Relaxed structures: BaCu

Films of BaCu with (11-20) faces were cut to different thicknesses. Each has the bulk's composition, and bare surfaces. The in-plane lattice was held at the bulk's, and all atoms relaxed.

The (11-20) surface of BaCu (R-3m), 4.4 Å film, relaxed in r2SCAN:
8
Lattice="8.726 0.0229 0 -2.2989 7.375 0 0 0 15.1848" pbc="T T F"
Ba 5.608 3.036 6.468
Ba 0.819 4.362 6.468
Cu -0.338 1.143 6.674
Cu 6.765 6.255 6.674
Cu 7.914 2.568 8.511
Cu -1.487 4.83 8.511
Ba 1.968 0.675 8.717
Ba 4.459 6.723 8.717

The (11-20) surface of BaCu (R-3m), 4.4 Å film, relaxed in PBEsol:
8
Lattice="8.4687 -0.0061 0 -2.2552 7.2349 0 0 0 15.1848" pbc="T T F"
Ba 5.42 2.962 6.497
Ba 0.793 4.267 6.497
Cu -0.335 1.138 6.649
Cu 6.548 6.091 6.649
Cu 7.676 2.473 8.535
Cu -1.462 4.755 8.535
Ba 1.921 0.65 8.688
Ba 4.293 6.579 8.688

The (11-20) surface of BaCu (R-3m), 6.6 Å film, relaxed in r2SCAN:
12
Lattice="8.726 0.0229 0 -2.2989 7.375 0 0 0 17.3695" pbc="T T F"
Ba 5.643 3.114 6.451
Ba 0.785 4.284 6.451
Cu 8.354 1.175 6.716
Cu -1.927 6.223 6.716
Ba 2.067 0.684 8.685
Cu 7.92 2.527 8.685
Cu -1.493 4.871 8.685
Ba 4.36 6.714 8.685
Cu 8.354 1.175 10.654
Cu -1.927 6.223 10.654
Ba 5.643 3.114 10.919
Ba 0.785 4.284 10.919

The (11-20) surface of BaCu (R-3m), 6.6 Å film, relaxed in PBEsol:
12
Lattice="8.4687 -0.0061 0 -2.2552 7.2349 0 0 0 17.3695" pbc="T T F"
Ba 5.448 3.02 6.493
Ba 0.765 4.209 6.493
Cu 8.107 1.141 6.696
Cu -1.894 6.088 6.696
Ba 2.001 0.657 8.685
Cu 7.685 2.444 8.685
Cu -1.472 4.785 8.685
Ba 4.213 6.571 8.685
Cu 8.107 1.141 10.674
Cu -1.894 6.088 10.674
Ba 5.448 3.02 10.876
Ba 0.765 4.209 10.876

The (11-20) surface of BaCu (R-3m), 8.7 Å film, relaxed in r2SCAN:
16
Lattice="8.726 0.0229 0 -2.2989 7.375 0 0 0 19.5543" pbc="T T F"
Ba 5.661 3.119 6.401
Ba 0.766 4.279 6.401
Cu -0.364 1.17 6.662
Cu 6.791 6.228 6.662
Ba 2.012 0.638 8.654
Cu 7.941 2.513 8.673
Cu -1.514 4.884 8.673
Ba 4.416 6.759 8.654
Cu -0.365 1.197 10.882
Ba 5.565 3.072 10.9
Ba 0.862 4.326 10.9
Cu 6.792 6.201 10.882
Cu 7.94 2.54 12.892
Cu -1.513 4.858 12.892
Ba 1.915 0.591 13.154
Ba 4.512 6.807 13.154

The (11-20) surface of BaCu (R-3m), 8.7 Å film, relaxed in PBEsol:
16
Lattice="8.4687 -0.0061 0 -2.2552 7.2349 0 0 0 19.5543" pbc="T T F"
Ba 5.459 3.026 6.471
Ba 0.754 4.203 6.471
Cu -0.356 1.161 6.669
Cu 6.569 6.067 6.669
Ba 1.966 0.62 8.663
Cu 7.702 2.43 8.692
Cu -1.488 4.798 8.692
Ba 4.248 6.608 8.663
Cu -0.36 1.181 10.862
Ba 5.375 2.991 10.892
Ba 0.838 4.238 10.892
Cu 6.574 6.048 10.862
Cu 7.697 2.45 12.885
Cu -1.483 4.779 12.885
Ba 1.882 0.586 13.083
Ba 4.332 6.643 13.083
